Relaxed structures: PtNiSi2

Biaxial strain was applied to PtNiSi2 in the (001) plane. Positive strain is tensile. Indices refer to the conventional cell of the ordered crystal (Pmn21). The atoms and the rest of the lattice relaxed, so that the only stress is the imposed one.

PtNiSi2 (Pmn21), -1% biaxial strain in the (001) plane, relaxed in PBE (VASP):
{"group": "Pmn2_1", "cell": {"a": 3.47, "b": 5.356, "c": 5.915}, "sites": [["Ni", "2a", 0, 0.2469, 0.306], ["Pt", "2a", 0, 0.7432, 0.1872], ["Si", "2a", 0, 0.0722, 0.9228], ["Si", "2a", 0, 0.5782, 0.5841]]}

PtNiSi2 (Pmn21), -2% biaxial strain in the (001) plane, relaxed in PBE (VASP):
{"group": "Pmn2_1", "cell": {"a": 3.435, "b": 5.302, "c": 5.977}, "sites": [["Ni", "2a", 0, 0.2459, 0.3061], ["Pt", "2a", 0, 0.7426, 0.188], ["Si", "2a", 0, 0.0707, 0.9238], ["Si", "2a", 0, 0.5794, 0.5821]]}

PtNiSi2 (Pmn21), -3% biaxial strain in the (001) plane, relaxed in PBE (VASP):
{"group": "Pmn2_1", "cell": {"a": 3.4, "b": 5.248, "c": 6.044}, "sites": [["Ni", "2a", 0, 0.2452, 0.3062], ["Pt", "2a", 0, 0.7421, 0.1887], ["Si", "2a", 0, 0.0693, 0.9249], ["Si", "2a", 0, 0.5806, 0.5801]]}

PtNiSi2 (Pmn21), -3% biaxial strain in the (001) plane, other dimensions held, relaxed in PBE (VASP):
{"group": "Pmn2_1", "cell": {"a": 3.4, "b": 5.248, "c": 5.857}, "sites": [["Ni", "2a", 0, 0.2436, 0.3082], ["Pt", "2a", 0, 0.7398, 0.1851], ["Si", "2a", 0, 0.073, 0.9231], ["Si", "2a", 0, 0.5834, 0.5837]]}
